Crystal record: Ho2CoIn8 (P4/mmm)

The starting structure is Materials Project mp-1095593.

VASP relaxed the atoms and the lattice in PBE, with PBE PAW potentials (Co, In_d, Ho_3), a 520 eV cutoff, Gaussian smearing of 0.1 eV and 6×6×2 k-points along the computed cell's own vectors. The spins are collinear and spin–orbit coupling is left out, so no moment has an orbital part. An atom's moment is the part within a sphere round it, so the atoms' moments needn't add up to the cell's.

Computing times, on virtual CPUs of a shared server
Method | k-points | Work | Runs | Total CPU time
PBE (VASP) | 6×6×2 | 1 cell of 11 atoms, relaxed | 12 | 10 h
A total includes any relaxation, mostly from another method's geometry, and further runs for band edges, spin states, other properties or references, whose cells and meshes can differ.

The 4f electrons of Ho are frozen in the core, as in Ho³⁺, so no computed moment includes theirs. By Hund's rules the free ion has 10 μB, from spin and orbit together, and a crystal's field can lower that. The PBE formation energy is against the pure elements, each relaxed by the same method, and has no fitted corrections. In a test on known compounds, such values lay typically 0.05 eV per atom from measured enthalpies, and over 0.18 in one case of ten. It doesn't show whether the crystal is stable against other compounds.

Property | Method and value
Net spin moment of the 11-atom cell, without the 4f electrons of Ho | PBE gives 0.00 μB
Formation energy | PBE gives −0.296 eV/atom
Volume | PBE gives 23.37 Å³ per atom

In PBE the state given has no atom with a moment of 0.1 μB or more, and no gap or one of under 0.1 eV. Its spins started with sizes of 2.5 μB on Co. The crystal was first relaxed from a start with parallel spins, and two other patterns of signs were then tried at that geometry. Both ended with much the same moments as the first. An order that wasn't tried may lie lower. The relaxation kept the symmetry of the atoms and their starting spins. Any distortions of under 0.02 Å were then averaged out.

The crystal is tetragonal (P4/mmm). Its 11-atom cell in fractional coordinates:
a, b, c = 4.596, 4.596, 12.17 Å; α, β, γ = 90°, 90°, 90°
Co 0 0 0
In 0.5 0 0.8811
In 0 0.5 0.8811
In 0.5 0 0.1189
In 0 0.5 0.1189
In 0.5 0 0.5
In 0 0.5 0.5
In 0.5 0.5 0.6918
In 0.5 0.5 0.3082
Ho 0 0 0.6936
Ho 0 0 0.3064

Spin moments in μB, without the 4f electrons of Ho, in the same order of atoms:
PBE: 0.00 0.00 0.00 0.00 0.00 0.00 0.00 0.00 0.00 0.00 0.00